Relaxed structures: ScIrAu2

One point defect at a time was put into ScIrAu2: Au vacancy; H interstitial. The perfect cell has 32 atoms. Its lattice was held, and the atoms relaxed.

A neutral Au vacancy in ScIrAu2 (P4/mmm), 32-atom cell, relaxed in r2SCAN:
{"group": "Fmmm", "cell": {"a": 8.41, "b": 15.893, "c": 15.893}, "sites": [["Au", "4a", 0, 0, 0], ["Au", "8c", 0, 0.25, 0.25], ["Au", "8h", 0, 0.249, 0.5], ["Au", "8i", 0, 0, 0.2508], ["Au", "16m", 0, 0.1205, 0.3781], ["Au", "16m", 0, 0.1257, 0.1244], ["Ir", "16j", 0.25, 0.25, 0.124], ["Ir", "16n", 0.2494, 0, 0.1264], ["Sc", "16k", 0.25, 0.1269, 0.25], ["Sc", "16o", 0.2439, 0.1193, 0.5]]}

A neutral Au vacancy in ScIrAu2 (P4/mmm), 32-atom cell, relaxed in PBEsol:
{"group": "Fmmm", "cell": {"a": 8.337, "b": 15.787, "c": 15.787}, "sites": [["Au", "4b", 0, 0, 0.5], ["Au", "8c", 0, 0.25, 0.25], ["Au", "8h", 0, 0.249, 0], ["Au", "8i", 0, 0, 0.2493], ["Au", "16m", 0, 0.1209, 0.1223], ["Au", "16m", 0, 0.1256, 0.3756], ["Ir", "16j", 0.25, 0.25, 0.1239], ["Ir", "16n", 0.2494, 0, 0.3736], ["Sc", "16k", 0.25, 0.1267, 0.25], ["Sc", "16o", 0.2437, 0.1194, 0]]}

A neutral H interstitial in ScIrAu2 (P4/mmm), 32-atom cell, relaxed in r2SCAN:
33
Lattice="0 0 -8.4101 0 -7.9467 4.2051 -7.9467 0 4.2051" pbc="T T T"
Au -0.018 -1.94 -6.352
Sc -0.015 -3.94 -4.225
Ir -2.026 -1.93 -4.229
Au -2.019 -7.925 -2.152
Au -0.022 -5.928 -2.152
Au -4.015 -5.925 -2.145
Au -6.001 -3.939 -2.137
Au -2.021 -3.932 -2.145
Au -4.008 -1.946 -2.137
Au -0.038 -1.947 -2.133
Ir -1.983 -5.964 -0.136
Sc -4.048 -3.898 -0.061
Sc -4.023 -7.918 -0.042
Sc -0.011 -7.935 -0.03
Ir -5.995 -5.923 -0.036
Sc -0.029 -3.924 -0.042
Ir -5.993 -1.954 -0.032
Ir -2.023 -1.952 -0.036
H -2.77 -5.177 1.076
Au -6.006 -7.929 2.058
Au -2.027 -7.904 2.053
Au -0.042 -5.92 2.053
Au -5.997 -3.929 2.073
Au -4.018 -1.949 2.073
Au -4.089 -5.961 2.158
Au -1.986 -3.858 2.158
Sc -4.006 -7.932 4.185
Sc -0.046 -7.901 4.16
Ir -6.016 -5.921 4.181
Ir -2.023 -5.924 4.174
Sc -4.024 -3.922 4.195
Ir -5.996 -1.95 4.168
Au -5.999 -7.908 6.277

A neutral H interstitial in ScIrAu2 (P4/mmm), 32-atom cell, relaxed in PBEsol:
33
Lattice="0 0 -8.3371 0 -7.8937 4.1686 -7.8937 0 4.1686" pbc="T T T"
Au -0.017 -1.927 -6.296
Sc -0.016 -3.913 -4.189
Ir -2.012 -1.918 -4.192
Au -2.006 -7.872 -2.136
Au -3.987 -5.886 -2.127
Au -0.021 -5.887 -2.136
Au -5.96 -3.912 -2.119
Au -2.008 -3.906 -2.127
Au -3.981 -1.934 -2.119
Au -0.038 -1.934 -2.116
Ir -1.965 -5.929 -0.134
Sc -4.017 -3.877 -0.059
Sc -3.995 -7.864 -0.042
Sc -0.012 -7.881 -0.031
Ir -5.956 -5.884 -0.037
Sc -0.029 -3.898 -0.042
Ir -5.952 -1.942 -0.031
Ir -2.01 -1.938 -0.037
H -2.753 -5.141 1.092
Au -5.967 -7.876 2.041
Au -2.014 -7.851 2.038
Au -0.043 -5.879 2.038
Au -4.064 -5.922 2.132
Au -5.958 -3.902 2.055
Au -1.972 -3.83 2.132
Au -3.991 -1.935 2.055
Sc -3.981 -7.878 4.148
Sc -0.044 -7.849 4.123
Ir -5.976 -5.882 4.145
Ir -2.011 -5.882 4.137
Ir -5.957 -1.937 4.131
Sc -3.996 -3.898 4.156
Au -5.96 -7.855 6.222
